Relaxed structures: TiPtSe2Te2

In TiPtSe2Te2, one Pt atom in 4 was replaced by Al, Rh or Bi. All runs used one cell of 24 atoms, in which the atoms and the lattice relaxed.

TiPtSe2Te2 (P-3m1), spin-polarized, relaxed in r2SCAN+D3(BJ) (VASP):
{"group": "P-3m1", "cell": {"a": 3.811, "c": 11.523}, "sites": [["Pt", "1a", 0, 0, 0], ["Se", "2d", "1/3", "2/3", 0.6226], ["Te", "2d", "1/3", "2/3", 0.1284], ["Ti", "1b", 0, 0, 0.5]]}

Al substituting for Pt in TiPtSe2Te2 (P-3m1), 1 in 4, spin-polarized, relaxed in r2SCAN+D3(BJ) (VASP):
{"group": "P-3m1", "cell": {"a": 7.492, "c": 12.055}, "sites": [["Al", "1a", 0, 0, 0], ["Pt", "3e", 0, 0.5, 0], ["Se", "2d", "1/3", "2/3", 0.3829], ["Se", "6i", 0.1663, 0.3326, 0.62], ["Te", "2d", "1/3", "2/3", 0.8745], ["Te", "6i", 0.1685, 0.3371, 0.1313], ["Ti", "1b", 0, 0, 0.5], ["Ti", "3f", 0, 0.5, 0.5]]}

Al substituting for Pt in TiPtSe2Te2 (P-3m1), 1 in 4, spin-polarized, relaxed in rev-vdW-DF2 (VASP):
{"group": "P-3m1", "cell": {"a": 7.508, "c": 11.901}, "sites": [["Al", "1a", 0, 0, 0], ["Pt", "3e", 0, 0.5, 0], ["Se", "2d", "1/3", "2/3", 0.3805], ["Se", "6i", 0.1662, 0.3325, 0.6232], ["Te", "2d", "1/3", "2/3", 0.8705], ["Te", "6i", 0.1686, 0.3372, 0.135], ["Ti", "1b", 0, 0, 0.5], ["Ti", "3f", 0, 0.5, 0.5]]}

Rh substituting for Pt in TiPtSe2Te2 (P-3m1), 1 in 4, spin-polarized, relaxed in r2SCAN+D3(BJ) (VASP):
{"group": "P-3m1", "cell": {"a": 7.548, "c": 11.676}, "sites": [["Pt", "3e", 0, 0.5, 0], ["Rh", "1a", 0, 0, 0], ["Se", "2d", "1/3", "2/3", 0.3786], ["Se", "6i", 0.1665, 0.333, 0.6225], ["Te", "2d", "1/3", "2/3", 0.8719], ["Te", "6i", 0.1645, 0.329, 0.1284], ["Ti", "1b", 0, 0, 0.5], ["Ti", "3f", 0, 0.5, 0.5]]}

Rh substituting for Pt in TiPtSe2Te2 (P-3m1), 1 in 4, spin-polarized, relaxed in rev-vdW-DF2 (VASP):
{"group": "P-3m1", "cell": {"a": 7.564, "c": 11.544}, "sites": [["Pt", "3e", 0, 0.5, 0], ["Rh", "1a", 0, 0, 0], ["Se", "2d", "1/3", "2/3", 0.3756], ["Se", "6i", 0.1664, 0.3329, 0.6256], ["Te", "2d", "1/3", "2/3", 0.8682], ["Te", "6i", 0.1641, 0.3282, 0.1316], ["Ti", "1b", 0, 0, 0.5], ["Ti", "3f", 0, 0.5, 0.5]]}

Bi substituting for Pt in TiPtSe2Te2 (P-3m1), 1 in 4, spin-polarized, relaxed in r2SCAN+D3(BJ) (VASP):
{"group": "P-3m1", "cell": {"a": 7.558, "c": 12.432}, "sites": [["Bi", "1a", 0, 0, 0], ["Pt", "3e", 0, 0.5, 0], ["Se", "2d", "1/3", "2/3", 0.3887], ["Se", "6i", 0.1661, 0.3322, 0.6158], ["Te", "2d", "1/3", "2/3", 0.8785], ["Te", "6i", 0.1831, 0.3662, 0.1374], ["Ti", "1b", 0, 0, 0.5], ["Ti", "3f", 0, 0.5, 0.5]]}

Bi substituting for Pt in TiPtSe2Te2 (P-3m1), 1 in 4, spin-polarized, relaxed in rev-vdW-DF2 (VASP):
{"group": "P-3m1", "cell": {"a": 7.549, "c": 12.252}, "sites": [["Bi", "1a", 0, 0, 0], ["Pt", "3e", 0, 0.5, 0], ["Se", "2d", "1/3", "2/3", 0.3868], ["Se", "6i", 0.1659, 0.3318, 0.6197], ["Te", "2d", "1/3", "2/3", 0.8743], ["Te", "6i", 0.1831, 0.3661, 0.1435], ["Ti", "1b", 0, 0, 0.5], ["Ti", "3f", 0, 0.5, 0.5]]}
